Relaxed structures: Ga2B5N6P

The amount of C in Ga2B5N6P was varied, by putting it in place of one N atom (site 1 of 6) in cells of 56 and 14 atoms. In each cell the atoms and the lattice relaxed.

Ga2B5N6P (R3m), relaxed in HSE06:
{"group": "R3m", "cell": {"a": 2.839, "c": 49.215}, "sites": [["B", "3a", 0, 0, 0.148], ["B", "3a", 0, 0, 0.5644], ["B", "3a", 0, 0, 0.7178], ["B", "3a", 0, 0, 0.8562], ["B", "3a", 0, 0, 0.9951], ["Ga", "3a", 0, 0, 0.2807], ["Ga", "3a", 0, 0, 0.434], ["N", "3a", 0, 0, 0.1174], ["N", "3a", 0, 0, 0.2413], ["N", "3a", 0, 0, 0.3945], ["N", "3a", 0, 0, 0.5334], ["N", "3a", 0, 0, 0.8252], ["N", "3a", 0, 0, 0.964], ["P", "3a", 0, 0, 0.6781]]}

C substituting for N (site 1 of 6) in Ga2B5N6P (R3m), 4.17% C, relaxed in r2SCAN:
{"group": "R3m", "cell": {"a": 5.675, "c": 49.597}, "sites": [["B", "3a", 0, 0, 0.3522], ["B", "3a", 0, 0, 0.5065], ["B", "3a", 0, 0, 0.6439], ["B", "3a", 0, 0, 0.781], ["B", "3a", 0, 0, 0.936], ["B", "9b", 0.0002, 0.5001, 0.9359], ["B", "9b", 0.0007, 0.5003, 0.3521], ["B", "9b", 0.0037, 0.5019, 0.7811], ["B", "9b", 0.1668, 0.3337, 0.9773], ["B", "9b", 0.167, 0.334, 0.839], ["C", "3a", 0, 0, 0.1058], ["Ga", "3a", 0, 0, 0.0664], ["Ga", "3a", 0, 0, 0.2198], ["Ga", "9b", 0.1673, 0.3345, 0.5534], ["Ga", "9b", 0.1673, 0.3346, 0.3992], ["N", "3a", 0, 0, 0.2586], ["N", "3a", 0, 0, 0.3825], ["N", "3a", 0, 0, 0.5368], ["N", "3a", 0, 0, 0.6744], ["N", "3a", 0, 0, 0.9666], ["N", "9b", 0.0002, 0.5001, 0.5361], ["N", "9b", 0.0002, 0.5001, 0.9665], ["N", "9b", 0.1667, 0.3335, 0.4386], ["N", "9b", 0.1668, 0.3335, 0.7154], ["N", "9b", 0.1669, 0.3339, 0.5921], ["N", "9b", 0.167, 0.334, 0.0079], ["P", "3a", 0, 0, 0.8214], ["P", "9b", 0.1685, 0.3369, 0.1548]]}

C substituting for N (site 1 of 6) in Ga2B5N6P (R3m), 4.17% C, relaxed in PBEsol:
{"group": "R3m", "cell": {"a": 5.652, "c": 49.641}, "sites": [["B", "3a", 0, 0, 0.148], ["B", "3a", 0, 0, 0.564], ["B", "3a", 0, 0, 0.719], ["B", "3a", 0, 0, 0.8561], ["B", "3a", 0, 0, 0.9933], ["B", "9b", 0.0003, 0.5001, 0.8561], ["B", "9b", 0.0008, 0.5004, 0.9943], ["B", "9b", 0.1668, 0.3336, 0.8974], ["B", "9b", 0.167, 0.3339, 0.4814], ["B", "9b", 0.1678, 0.3356, 0.0524], ["C", "3a", 0, 0, 0.394], ["Ga", "3a", 0, 0, 0.28], ["Ga", "3a", 0, 0, 0.4335], ["Ga", "9b", 0.0013, 0.5007, 0.4341], ["Ga", "9b", 0.0015, 0.5007, 0.2798], ["N", "3a", 0, 0, 0.1177], ["N", "3a", 0, 0, 0.2412], ["N", "3a", 0, 0, 0.5333], ["N", "3a", 0, 0, 0.8256], ["N", "3a", 0, 0, 0.9632], ["N", "9b", 0.0005, 0.5003, 0.1181], ["N", "9b", 0.0006, 0.5003, 0.241], ["N", "9b", 0.0006, 0.5003, 0.8255], ["N", "9b", 0.1667, 0.3335, 0.2973], ["N", "9b", 0.1668, 0.3336, 0.8668], ["N", "9b", 0.1669, 0.3337, 0.7279], ["P", "3a", 0, 0, 0.6788], ["P", "9b", 0.0041, 0.502, 0.6787]]}

C substituting for N (site 1 of 6) in Ga2B5N6P (R3m), 4.17% C, relaxed in HSE06:
{"group": "R3m", "cell": {"a": 5.654, "c": 49.524}, "sites": [["B", "3a", 0, 0, 0.064], ["B", "3a", 0, 0, 0.219], ["B", "3a", 0, 0, 0.3561], ["B", "3a", 0, 0, 0.4933], ["B", "3a", 0, 0, 0.648], ["B", "9b", 0.0003, 0.5002, 0.356], ["B", "9b", 0.0007, 0.5004, 0.4942], ["B", "9b", 0.1668, 0.3336, 0.3974], ["B", "9b", 0.167, 0.334, 0.9814], ["B", "9b", 0.1679, 0.3358, 0.5524], ["C", "3a", 0, 0, 0.8942], ["Ga", "3a", 0, 0, 0.7801], ["Ga", "3a", 0, 0, 0.9337], ["Ga", "9b", 0.0012, 0.5006, 0.9342], ["Ga", "9b", 0.0013, 0.5006, 0.7798], ["N", "3a", 0, 0, 0.0333], ["N", "3a", 0, 0, 0.3256], ["N", "3a", 0, 0, 0.4631], ["N", "3a", 0, 0, 0.6176], ["N", "3a", 0, 0, 0.7412], ["N", "9b", 0.0001, 0.5001, 0.618], ["N", "9b", 0.0005, 0.5003, 0.7411], ["N", "9b", 0.0007, 0.5003, 0.3255], ["N", "9b", 0.1668, 0.3335, 0.228], ["N", "9b", 0.1668, 0.3335, 0.7972], ["N", "9b", 0.1668, 0.3336, 0.3668], ["P", "3a", 0, 0, 0.1787], ["P", "9b", 0.0038, 0.5019, 0.1785]]}

C substituting for N (site 1 of 6) in Ga2B5N6P (R3m), 16.7% C, relaxed in r2SCAN:
14
Lattice="1.4142 2.4495 0 -1.4142 2.4495 0 0 -1.633 16.7709" pbc="T T T"
B 0 0 0.392
N 0 0 1.873
Ga 0 3.266 2.741
N 0 3.266 4.651
B 0 1.633 5.183
N 0 1.633 6.691
B 0 0 7.239
N 0 0 8.742
B 0 3.266 9.3
N 0 3.266 10.775
Ga 0 1.633 11.694
C 0 1.633 13.672
B 0 0 14.078
P 0 0 16.173

C substituting for N (site 1 of 6) in Ga2B5N6P (R3m), 16.7% C, relaxed in PBEsol:
14
Lattice="1.4075 2.4379 0 -1.4075 2.4379 0 0 -1.6253 16.7747" pbc="T T T"
B 0 0 0.387
N 0 0 1.865
Ga 0 3.251 2.746
N 0 3.251 4.662
B 0 1.625 5.182
N 0 1.625 6.697
B 0 0 7.237
N 0 0 8.746
B 0 3.251 9.296
N 0 3.251 10.774
Ga 0 1.625 11.714
C 0 1.625 13.69
B 0 0 14.078
P 0 0 16.157

C substituting for N (site 1 of 6) in Ga2B5N6P (R3m), 16.7% C, relaxed in HSE06:
14
Lattice="1.4085 2.4395 0 -1.4085 2.4395 0 0 -1.6264 16.7596" pbc="T T T"
B 0 0 0.405
N 0 0 1.878
Ga 0 3.253 2.748
N 0 3.253 4.657
B 0 1.626 5.184
N 0 1.626 6.69
B 0 0 7.231
N 0 0 8.734
B 0 3.253 9.284
N 0 3.253 10.759
Ga 0 1.626 11.676
C 0 1.626 13.66
B 0 0 14.061
P 0 0 16.161
